Relaxed structures from a DFT study of SiGe (F-43m) with Ga on 0.926% of the Ge sites (2.2×10²⁰ cm⁻³); ordered alloy, periodic array of neutral dopants, at the undoped r2SCAN lattice

They can include metastable forms, forms that only their symmetry keeps from distorting, and reference structures, such as a clean host or a free molecule. Many lattices were held, and may come from another functional.

A doped cell (1 Ga, 107 Ge and 108 Si atoms), relaxed in r2SCAN on the undoped crystal's lattice:
216
Lattice="16.6404 0 0 0 16.6404 0 0 0 16.6404" pbc="T T T"
Ga 0 0 0
Ge 5.541 0 0
Ge 11.099 0 0
Ge 2.771 2.771 0.015
Ge 8.32 2.773 0
Ge 0 5.541 0
Ge 5.55 5.55 0.001
Ge 11.091 5.55 -0.001
Ge 2.773 8.32 0
Ge 8.32 8.32 0
Ge 13.868 8.32 0
Ge 0 11.099 0
Ge 5.55 11.091 -0.001
Ge 11.091 11.091 0.001
Ge 8.32 13.868 0
Ge 13.869 13.869 0.015
Si 1.375 1.375 1.375
Si 6.932 1.386 1.386
Si 12.491 1.386 1.386
Si 15.254 4.15 1.386
Si 4.163 4.163 1.382
Si 9.708 4.16 1.387
Si 1.386 6.932 1.386
Si 6.935 6.935 1.386
Si 12.481 6.933 1.387
Si 4.16 9.708 1.387
Si 9.705 9.705 1.386
Si 15.255 9.709 1.386
Si 1.386 12.491 1.386
Si 6.933 12.481 1.387
Si 12.477 12.477 1.382
Si 4.15 15.254 1.386
Si 9.709 15.255 1.386
Si 15.265 15.265 1.375
Ge 2.771 0.015 2.771
Ge 8.32 0 2.773
Ge 0.015 2.771 2.771
Ge 5.545 2.773 2.773
Ge 11.096 2.771 2.771
Ge 2.773 5.545 2.773
Ge 8.32 5.546 2.773
Ge 13.87 5.544 2.771
Ge 0 8.32 2.773
Ge 5.546 8.32 2.773
Ge 11.094 8.32 2.773
Ge 2.771 11.096 2.771
Ge 8.32 11.094 2.773
Ge 13.867 11.096 2.773
Ge 5.544 13.87 2.771
Ge 11.096 13.867 2.773
Ge 16.625 13.869 2.771
Ge 13.869 16.625 2.771
Si 15.254 1.386 4.15
Si 1.386 15.254 4.15
Si 4.163 1.382 4.163
Si 9.708 1.387 4.16
Si 1.382 4.163 4.163
Si 6.933 4.159 4.159
Si 12.482 4.159 4.159
Si 4.159 6.933 4.159
Si 9.707 6.933 4.159
Si 15.254 6.933 4.16
Si 1.387 9.708 4.16
Si 6.933 9.707 4.159
Si 12.481 9.707 4.159
Si 4.159 12.482 4.159
Si 9.707 12.481 4.159
Si 15.258 12.477 4.163
Si 6.933 15.254 4.16
Si 12.477 15.258 4.163
Ge 0 0 5.541
Ge 5.55 0.001 5.55
Ge 11.091 -0.001 5.55
Ge 2.773 2.773 5.545
Ge 8.32 2.773 5.546
Ge 13.87 2.771 5.544
Ge 0.001 5.55 5.55
Ge 5.546 5.546 5.546
Ge 11.094 5.546 5.546
Ge 2.773 8.32 5.546
Ge 8.32 8.32 5.546
Ge 13.867 8.32 5.546
Ge -0.001 11.091 5.55
Ge 5.546 11.094 5.546
Ge 11.094 11.094 5.546
Ge 2.771 13.87 5.544
Ge 8.32 13.867 5.546
Ge 13.867 13.867 5.545
Si 1.386 1.386 6.932
Si 6.935 1.386 6.935
Si 12.481 1.387 6.933
Si 4.159 4.159 6.933
Si 9.707 4.159 6.933
Si 15.254 4.16 6.933
Si 1.386 6.935 6.935
Si 6.933 6.933 6.933
Si 12.481 6.933 6.933
Si 4.159 9.707 6.933
Si 9.707 9.707 6.933
Si 15.254 9.705 6.935
Si 1.387 12.481 6.933
Si 6.933 12.481 6.933
Si 12.481 12.481 6.933
Si 4.16 15.254 6.933
Si 9.705 15.254 6.935
Si 15.255 15.255 6.932
Ge 2.773 0 8.32
Ge 8.32 0 8.32
Ge 13.868 0 8.32
Ge 0 2.773 8.32
Ge 5.546 2.773 8.32
Ge 11.094 2.773 8.32
Ge 2.773 5.546 8.32
Ge 8.32 5.546 8.32
Ge 13.867 5.546 8.32
Ge 0 8.32 8.32
Ge 5.546 8.32 8.32
Ge 11.094 8.32 8.32
Ge 2.773 11.094 8.32
Ge 8.32 11.094 8.32
Ge 13.867 11.094 8.32
Ge 0 13.868 8.32
Ge 5.546 13.867 8.32
Ge 11.094 13.867 8.32
Si 4.16 1.387 9.708
Si 9.705 1.386 9.705
Si 15.255 1.386 9.709
Si 1.387 4.16 9.708
Si 6.933 4.159 9.707
Si 12.481 4.159 9.707
Si 4.159 6.933 9.707
Si 9.707 6.933 9.707
Si 15.254 6.935 9.705
Si 1.386 9.705 9.705
Si 6.933 9.707 9.707
Si 12.481 9.707 9.707
Si 4.159 12.481 9.707
Si 9.707 12.481 9.707
Si 15.254 12.481 9.708
Si 1.386 15.255 9.709
Si 6.935 15.254 9.705
Si 12.481 15.254 9.708
Ge 0 0 11.099
Ge 5.55 -0.001 11.091
Ge 11.091 0.001 11.091
Ge 2.771 2.771 11.096
Ge 8.32 2.773 11.094
Ge 13.867 2.773 11.096
Ge -0.001 5.55 11.091
Ge 5.546 5.546 11.094
Ge 11.094 5.546 11.094
Ge 2.773 8.32 11.094
Ge 8.32 8.32 11.094
Ge 13.867 8.32 11.094
Ge 0.001 11.091 11.091
Ge 5.546 11.094 11.094
Ge 11.094 11.094 11.094
Ge 2.773 13.867 11.096
Ge 8.32 13.867 11.094
Ge 13.87 13.87 11.096
Si 1.386 1.386 12.491
Si 6.933 1.387 12.481
Si 12.477 1.382 12.477
Si 4.159 4.159 12.482
Si 9.707 4.159 12.481
Si 15.258 4.163 12.477
Si 1.387 6.933 12.481
Si 6.933 6.933 12.481
Si 12.481 6.933 12.481
Si 4.159 9.707 12.481
Si 9.707 9.707 12.481
Si 15.254 9.708 12.481
Si 1.382 12.477 12.477
Si 6.933 12.481 12.481
Si 12.482 12.482 12.482
Si 4.163 15.258 12.477
Si 9.708 15.254 12.481
Si 15.254 15.254 12.491
Ge 8.32 0 13.868
Ge 13.869 0.015 13.869
Ge 5.544 2.771 13.87
Ge 11.096 2.773 13.867
Ge 16.625 2.771 13.869
Ge 2.771 5.544 13.87
Ge 8.32 5.546 13.867
Ge 13.867 5.545 13.867
Ge 0 8.32 13.868
Ge 5.546 8.32 13.867
Ge 11.094 8.32 13.867
Ge 2.773 11.096 13.867
Ge 8.32 11.094 13.867
Ge 13.87 11.096 13.87
Ge 0.015 13.869 13.869
Ge 5.545 13.867 13.867
Ge 11.096 13.87 13.87
Ge 2.771 16.625 13.869
Si 4.15 1.386 15.254
Si 9.709 1.386 15.255
Si 15.265 1.375 15.265
Si 1.386 4.15 15.254
Si 6.933 4.16 15.254
Si 12.477 4.163 15.258
Si 4.16 6.933 15.254
Si 9.705 6.935 15.254
Si 15.255 6.932 15.255
Si 1.386 9.709 15.255
Si 6.935 9.705 15.254
Si 12.481 9.708 15.254
Si 4.163 12.477 15.258
Si 9.708 12.481 15.254
Si 15.254 12.491 15.254
Si 1.375 15.265 15.265
Si 6.932 15.255 15.255
Si 12.491 15.254 15.254
Ge 13.869 2.771 16.625
Ge 2.771 13.869 16.625
